Relaxed structures: KAuSe2

In KAuSe2, a fraction x of the Se atoms was replaced by S. Every composition used one cell of 16 atoms with 8 of these sites, and the atoms and the lattice relaxed.

KAuSe2 (P4/mbm), relaxed in HSE06 (VASP):
{"group": "P4/mbm", "cell": {"a": 7.888, "c": 3.691}, "sites": [["Au", "2d", 0, 0.5, 0], ["K", "2a", 0, 0, 0], ["Se", "4h", 0.1485, 0.6485, 0.5]]}

K4Au4Se7S (Imm2), relaxed in PBEsol (VASP):
{"group": "Imm2", "cell": {"a": 7.34, "b": 10.763, "c": 10.834}, "sites": [["Au", "4c", 0.2458, 0.5, 0.5009], ["Au", "4c", 0.2499, 0, 0.5021], ["K", "8e", 0.2469, 0.2554, 0.7495], ["S", "2b", 0, 0.5, 0.6424], ["Se", "2a", 0, 0, 0.1533], ["Se", "2a", 0, 0, 0.8508], ["Se", "2b", 0, 0.5, 0.3439], ["Se", "4d", 0, 0.1548, 0.5009], ["Se", "4d", 0, 0.3454, 0.0019]]}

K4Au4Se7S (Imm2), relaxed in r2SCAN (VASP):
{"group": "Imm2", "cell": {"a": 7.345, "b": 10.928, "c": 10.976}, "sites": [["Au", "4c", 0.246, 0.5, 0.0016], ["Au", "4c", 0.2499, 0, 0.0013], ["K", "8e", 0.247, 0.255, 0.2491], ["S", "2b", 0, 0.5, 0.1432], ["Se", "2a", 0, 0, 0.352], ["Se", "2a", 0, 0, 0.6535], ["Se", "2b", 0, 0.5, 0.8456], ["Se", "4d", 0, 0.1537, 0.0008], ["Se", "4d", 0, 0.3465, 0.5008]]}

KAuSeS (I4/m), relaxed in PBEsol (VASP):
{"group": "I4/m", "cell": {"a": 10.684, "c": 7.196}, "sites": [["Au", "8f", 0.25, 0.25, 0.25], ["K", "4d", 0, 0.5, 0.25], ["K", "4e", 0, 0, 0.2615], ["S", "8h", 0.108, 0.2496, 0.5], ["Se", "8h", 0.09, 0.2491, 0]]}

KAuSeS (I4/m), relaxed in r2SCAN (VASP):
{"group": "I4/m", "cell": {"a": 10.824, "c": 7.205}, "sites": [["Au", "8f", 0.25, 0.25, 0.25], ["K", "4d", 0, 0.5, 0.25], ["K", "4e", 0, 0, 0.2612], ["S", "8h", 0.1081, 0.7509, 0.5], ["Se", "8h", 0.091, 0.7502, 0]]}

K4Au4SeS7 (Imm2), relaxed in PBEsol (VASP):
{"group": "Imm2", "cell": {"a": 7.065, "b": 10.589, "c": 10.516}, "sites": [["Au", "4c", 0.2465, 0.5, 0.0009], ["Au", "4c", 0.25, 0, 0.0021], ["K", "8e", 0.2473, 0.2442, 0.7495], ["S", "2a", 0, 0, 0.6463], ["S", "2b", 0, 0.5, 0.1527], ["S", "2b", 0, 0.5, 0.8517], ["S", "4d", 0, 0.1474, 0.0013], ["S", "4d", 0, 0.3527, 0.5016], ["Se", "2a", 0, 0, 0.3398]]}

K4Au4SeS7 (Imm2), relaxed in r2SCAN (VASP):
{"group": "Imm2", "cell": {"a": 7.077, "b": 10.703, "c": 10.651}, "sites": [["Au", "4c", 0.2466, 0, 0.9985], ["Au", "4c", 0.25, 0.5, 0.9987], ["K", "8e", 0.2473, 0.2553, 0.2508], ["S", "2a", 0, 0, 0.1472], ["S", "2a", 0, 0, 0.8471], ["S", "2b", 0, 0.5, 0.3532], ["S", "4d", 0, 0.1473, 0.4988], ["S", "4d", 0, 0.3525, 0.9995], ["Se", "2b", 0, 0.5, 0.6584]]}

KAuS2 (P4/mbm), relaxed in HSE06 (VASP):
{"group": "P4/mbm", "cell": {"a": 7.621, "c": 3.508}, "sites": [["Au", "2d", 0, 0.5, 0], ["K", "2a", 0, 0, 0], ["S", "4h", 0.1456, 0.6456, 0.5]]}

KAuS2 (P4/mbm), relaxed in PBEsol (VASP):
{"group": "P4/mbm", "cell": {"a": 7.428, "c": 3.511}, "sites": [["Au", "2d", 0, 0.5, 0], ["K", "2a", 0, 0, 0], ["S", "4h", 0.1492, 0.6492, 0.5]]}
